AuGaSe2 (I-42m)

AuGaSe2 was modelled from InGaTe2 (I222; itself made from InTe by substitution) by replacing Te by Se, then replacing In by Au.

Method
Structure relaxed by PBE in the program GPAW.

Computing times, on virtual CPUs of a shared server
Method | k-points | One run
PBE (GPAW) | 7×7×7 | 3.7 min on 2 CPUs
One run is the wall time to compute the 8-atom cell from scratch, at fixed geometry with those k-points, plus any analysis of its bands, orbitals and charges, which differs between methods.

The cell's proportions changed by 22% as it relaxed. A machine-learned potential finds that this structure, once disturbed, distorts and gains at least 181 meV per atom. The density of states is a broadened average over interpolated bands, and can be 20% or more from the value at the Fermi level itself.

Structure
data_AuGaSe2
_symmetry_space_group_name_H-M 'I-42m'
_symmetry_Int_Tables_number 121
_cell_length_a 7.021
_cell_length_b 7.021
_cell_length_c 7.977
_cell_angle_alpha 90
_cell_angle_beta 90
_cell_angle_gamma 90
loop_
_atom_site_label
_atom_site_fract_x
_atom_site_fract_y
_atom_site_fract_z
Ga1 0 0 0.5
Ga2 0 0 0
Au1 0 0.5 0
Se1 0.2727 0.2727 0.3793

Properties
Property | PBE
Formation energy (eV/atom) | −0.054
Volume per atom (Å³) | 24.57
Density of states at E_F (states/eV per atom) | 0.81

It has no band gap in PBE, and the states at the Fermi level are mainly Se p and Au d. The machine-learned potential MACE-MPA-0 has no result, as its cell changes shape by over a third as it relaxes.